Relaxed structures: HfTiSSe3

In a sheet of HfTiSSe3, one Ti atom in 6 was replaced by V or Ga. All runs used one cell of 36 atoms, in which the atoms and the in-plane lattice relaxed.

A sheet of HfTiSSe3, relaxed in r2SCAN:
36
Lattice="6.3025 10.9265 0 -12.605 0 0 0 0 16.2241" pbc="T T F"
Se -11.506 1.821 6.549
Se -5.203 1.821 6.549
Se -5.203 5.463 6.549
Se 1.099 5.463 6.549
Se -5.203 9.105 6.549
Se 1.099 9.105 6.549
Se -8.446 0 6.592
Se -2.144 0 6.592
Se -8.446 3.642 6.592
Se -2.144 3.642 6.592
Se -2.144 7.284 6.592
Se 4.159 7.284 6.592
Hf -12.589 0 8.145
Hf -6.286 0 8.145
Ti -9.478 1.821 8.13
Ti -3.175 1.821 8.13
Hf -6.286 3.642 8.145
Hf 0.016 3.642 8.145
Ti -3.175 5.463 8.13
Ti 3.127 5.463 8.13
Hf -6.286 7.284 8.145
Hf 0.016 7.284 8.145
Ti -3.175 9.105 8.13
Ti 3.127 9.105 8.13
S -10.433 0 9.453
S -4.13 0 9.453
S -10.433 3.642 9.453
S -4.13 3.642 9.453
S -4.13 7.284 9.453
S 2.172 7.284 9.453
Se -7.422 1.821 9.699
Se -1.12 1.821 9.699
Se -7.422 5.463 9.699
Se -1.12 5.463 9.699
Se -1.12 9.105 9.699
Se 5.183 9.105 9.699

A sheet of HfTiSSe3, relaxed in PBEsol:
36
Lattice="6.173 10.6876 0 -12.3461 0 0 0 0 16.2241" pbc="T T F"
Se -11.265 1.781 6.52
Se -5.092 1.781 6.52
Se -5.092 5.344 6.52
Se 1.081 5.344 6.52
Se -5.092 8.906 6.52
Se 1.081 8.906 6.52
Se -8.276 0 6.568
Se -2.103 0 6.568
Se -8.276 3.563 6.568
Se -2.103 3.563 6.568
Se -2.103 7.125 6.568
Se 4.07 7.125 6.568
Hf -12.332 0 8.144
Hf -6.159 0 8.144
Ti -9.283 1.781 8.136
Ti -3.109 1.781 8.136
Hf -6.159 3.563 8.144
Hf 0.014 3.563 8.144
Ti -3.109 5.344 8.136
Ti 3.064 5.344 8.136
Hf -6.159 7.125 8.144
Hf 0.014 7.125 8.144
Ti -3.109 8.906 8.136
Ti 3.064 8.906 8.136
S -10.213 0 9.473
S -4.04 0 9.473
S -10.213 3.563 9.473
S -4.04 3.563 9.473
S -4.04 7.125 9.473
S 2.133 7.125 9.473
Se -7.276 1.781 9.729
Se -1.103 1.781 9.729
Se -7.276 5.344 9.729
Se -1.103 5.344 9.729
Se -1.103 8.906 9.729
Se 5.07 8.906 9.729

A sheet of HfTiSSe3, relaxed in HSE06:
36
Lattice="6.2881 10.8977 0 -12.5762 0 0 0 0 16.2241" pbc="T T F"
Se -11.471 1.816 6.548
Se -5.182 1.816 6.548
Se -5.182 5.449 6.548
Se 1.106 5.449 6.548
Se -5.182 9.081 6.548
Se 1.106 9.081 6.548
Se -8.435 0 6.594
Se -2.147 0 6.594
Se -8.435 3.633 6.594
Se -2.147 3.633 6.594
Se -2.147 7.265 6.594
Se 4.141 7.265 6.594
Hf -12.56 0 8.147
Hf -6.272 0 8.147
Ti -9.455 1.816 8.126
Ti -3.167 1.816 8.126
Hf -6.272 3.633 8.147
Hf 0.016 3.633 8.147
Ti -3.167 5.449 8.126
Ti 3.121 5.449 8.126
Hf -6.272 7.265 8.147
Hf 0.016 7.265 8.147
Ti -3.167 9.081 8.126
Ti 3.121 9.081 8.126
S -10.399 0 9.452
S -4.111 0 9.452
S -10.399 3.633 9.452
S -4.111 3.633 9.452
S -4.111 7.265 9.452
S 2.177 7.265 9.452
Se -7.417 1.816 9.703
Se -1.128 1.816 9.703
Se -7.417 5.449 9.703
Se -1.128 5.449 9.703
Se -1.128 9.081 9.703
Se 5.16 9.081 9.703

V substituting for Ti in a sheet of HfTiSSe3, 1 in 6, spin-polarized, relaxed in r2SCAN:
36
Lattice="6.2801 10.8826 0 -12.5602 0 0 0 0 16.2241" pbc="T T F"
Se -11.453 1.814 6.526
Se -5.189 1.814 6.537
Se -5.189 5.437 6.544
Se 1.099 5.438 6.536
Se -5.181 9.072 6.536
Se 1.091 9.073 6.544
Se -8.427 0.001 6.59
Se -2.137 0.002 6.591
Se -8.427 3.626 6.59
Se -2.137 3.626 6.591
Se -2.142 7.254 6.592
Se 4.139 7.256 6.592
Hf -12.517 0.012 8.142
Hf -6.28 0.014 8.15
V -9.433 1.814 8.096
Ti -3.159 1.814 8.137
Hf -6.28 3.614 8.15
Hf 0.043 3.616 8.142
Ti -3.158 5.444 8.132
Hf -6.264 7.255 8.14
Hf 0.016 7.256 8.14
Ti 3.122 9.066 8.132
Ti 3.111 5.409 8.153
Ti -3.169 9.102 8.153
S -10.39 0.015 9.459
S -4.12 0.002 9.458
S -10.39 3.612 9.459
S -4.12 3.625 9.458
S -4.119 7.257 9.459
S 2.161 7.254 9.459
Se -7.42 1.814 9.705
Se -1.112 1.814 9.705
Se -7.393 5.44 9.71
Se -1.113 5.437 9.7
Se -1.112 9.07 9.71
Se 5.167 9.074 9.7

V substituting for Ti in a sheet of HfTiSSe3, 1 in 6, spin-polarized, relaxed in PBEsol:
36
Lattice="6.1499 10.6464 0 -12.2998 0 0 0 0 16.2241" pbc="T T F"
Se -11.198 1.774 6.502
Se -5.078 1.774 6.514
Se -5.079 5.317 6.52
Se 1.081 5.32 6.51
Se -5.068 8.875 6.51
Se 1.071 8.878 6.52
Se -8.266 0.023 6.57
Se -2.094 0.001 6.566
Se -8.266 3.525 6.57
Se -2.094 3.547 6.566
Se -2.1 7.101 6.567
Se 4.05 7.094 6.567
Hf -12.259 0.013 8.138
V -9.25 1.774 8.113
Ti -3.094 1.774 8.143
Hf 0.04 3.535 8.138
Ti -3.093 5.324 8.137
Ti 3.05 5.295 8.148
Hf -6.134 7.097 8.143
Hf 0.015 7.098 8.143
Ti -3.1 8.9 8.148
Ti 3.057 8.872 8.137
Hf -6.155 0.015 8.151
Hf -6.155 3.534 8.151
S -10.154 0.036 9.47
S -4.032 0.002 9.478
S -10.154 3.513 9.47
S -4.032 3.546 9.478
S -4.025 7.104 9.479
S 2.124 7.091 9.479
Se -7.289 1.774 9.732
Se -1.091 1.774 9.732
Se -7.246 5.321 9.737
Se -1.092 5.315 9.726
Se -1.096 8.874 9.737
Se 5.058 8.88 9.726

V substituting for Ti in a sheet of HfTiSSe3, 1 in 6, spin-polarized, relaxed in HSE06:
36
Lattice="6.2642 10.8584 0 -12.5284 0 0 0 0 16.2241" pbc="T T F"
Se -11.44 1.81 6.508
Se -5.175 1.81 6.544
Se -5.165 5.425 6.543
Se 1.109 5.437 6.525
Se -5.155 9.041 6.525
Se 1.099 9.052 6.543
Se -2.156 0 6.584
Se -8.401 3.648 6.593
Se -2.156 3.619 6.584
Se -2.141 7.225 6.589
Se 4.123 7.253 6.589
Se -2.137 10.829 6.593
Hf -12.477 0.018 8.119
V -9.405 1.81 8.141
Ti -3.155 1.81 8.133
Hf 0.051 3.602 8.119
Ti -3.148 5.429 8.131
Ti 3.107 5.392 8.143
Hf -6.246 7.24 8.141
Hf 0.018 7.238 8.141
Ti 3.116 9.049 8.131
Ti -3.157 9.085 8.143
Hf -6.274 0.012 8.164
Hf -6.274 3.608 8.164
S -4.091 0.002 9.458
S -4.091 3.617 9.458
S -10.378 3.651 9.471
S -4.102 7.232 9.458
S 2.162 7.246 9.458
S -4.113 10.827 9.471
Se -7.362 1.81 9.739
Se -1.112 1.81 9.694
Se -7.388 5.439 9.718
Se -1.124 5.422 9.694
Se -1.124 9.039 9.718
Se 5.14 9.056 9.694

Ga substituting for Ti in a sheet of HfTiSSe3, 1 in 6, relaxed in r2SCAN:
36
Lattice="6.26 11.0564 0 -12.5201 0 0 0 0 16.2241" pbc="T T F"
Se -8.325 3.949 6.418
Se -2.065 10.793 6.418
Se -5.149 1.843 6.546
Se -5.173 5.544 6.535
Se 1.087 9.198 6.535
Se 1.072 5.521 6.587
Se -2.148 7.298 6.599
Se 4.112 7.444 6.599
Se -5.188 9.221 6.587
Se -2.082 0.027 6.659
Se -11.403 1.843 6.691
Se -2.082 3.659 6.659
Ga -9.052 1.843 7.364
Hf -6.253 3.695 8.116
Ti -3.122 5.518 8.124
Ti 3.138 9.224 8.124
Hf 0.007 11.047 8.116
Ti -3.144 1.843 8.182
Ti 3.021 5.561 8.24
Hf -6.266 7.346 8.151
Hf -0.006 7.396 8.151
Ti -3.239 9.181 8.24
Hf 0.076 3.716 8.295
Hf -6.184 11.026 8.295
Se -7.653 1.843 9.444
S -4.137 0.01 9.454
S -4.137 3.676 9.454
S -4.129 7.296 9.478
S 2.131 7.446 9.478
S 2.114 3.984 9.604
S -4.146 10.757 9.604
Se -7.345 5.514 9.703
Se -1.151 5.581 9.741
Se -1.085 9.227 9.703
Se 5.11 9.161 9.741
Se -1.107 1.843 9.777

Ga substituting for Ti in a sheet of HfTiSSe3, 1 in 6, relaxed in PBEsol:
36
Lattice="6.1455 10.8511 0 -12.2909 0 0 0 0 16.2241" pbc="T T F"
Se -8.16 3.912 6.401
Se -2.014 10.556 6.401
Se -5.055 1.809 6.537
Se -5.071 5.441 6.529
Se 1.074 9.027 6.529
Se -2.054 0.021 6.639
Se -11.247 1.809 6.622
Se -2.054 3.596 6.639
Se 1.059 5.423 6.569
Se -2.112 7.161 6.587
Se 4.033 7.308 6.587
Se -5.086 9.045 6.569
Ga -8.908 1.809 7.351
Hf -6.143 3.627 8.13
Ti -3.064 5.408 8.149
Ti 3.082 9.06 8.149
Hf 0.003 10.842 8.13
Ti -3.09 1.809 8.181
Ti 2.974 5.47 8.234
Hf -6.15 7.208 8.158
Hf -0.005 7.26 8.158
Ti -3.172 8.999 8.234
Hf 0.072 3.643 8.285
Hf -6.074 10.825 8.285
S -4.052 0.007 9.476
Se -7.554 1.809 9.459
S -4.052 3.61 9.476
S -4.047 7.165 9.503
S 2.099 7.303 9.503
S 2.106 3.861 9.579
S -4.039 10.607 9.579
Se -7.214 5.414 9.732
Se -1.069 9.054 9.732
Se -1.092 1.809 9.791
Se -1.126 5.474 9.765
Se 5.019 8.994 9.765

Ga substituting for Ti in a sheet of HfTiSSe3, 1 in 6, relaxed in HSE06:
36
Lattice="6.2409 11.029 0 -12.4819 0 0 0 0 16.2241" pbc="T T F"
Se -8.3 3.951 6.419
Se -2.059 10.754 6.419
Se -5.127 1.838 6.547
Se -5.146 5.53 6.536
Se 1.094 9.175 6.536
Se 1.076 5.511 6.584
Se -2.152 7.278 6.601
Se 4.089 7.427 6.601
Se -5.165 9.194 6.584
Se -2.084 0.025 6.659
Se -11.374 1.838 6.677
Se -2.084 3.651 6.659
Ga -9.03 1.838 7.369
Hf -6.237 3.687 8.12
Ti -3.122 5.501 8.13
Ti 3.119 9.204 8.13
Hf 0.004 11.019 8.12
Ti -3.13 1.838 8.17
Ti 3.018 5.549 8.232
Hf -6.251 7.331 8.154
Hf -0.01 7.375 8.154
Ti -3.223 9.156 8.232
Hf 0.081 3.709 8.292
Hf -6.16 10.996 8.292
Se -7.642 1.838 9.449
S -4.112 0.011 9.454
S -4.112 3.666 9.454
S -4.107 7.275 9.479
S 2.134 7.431 9.479
S 2.119 3.992 9.601
S -4.122 10.714 9.601
Se -7.33 5.503 9.711
Se -1.156 5.566 9.744
Se 5.085 9.14 9.744
Se -1.089 9.203 9.711
Se -1.113 1.838 9.775
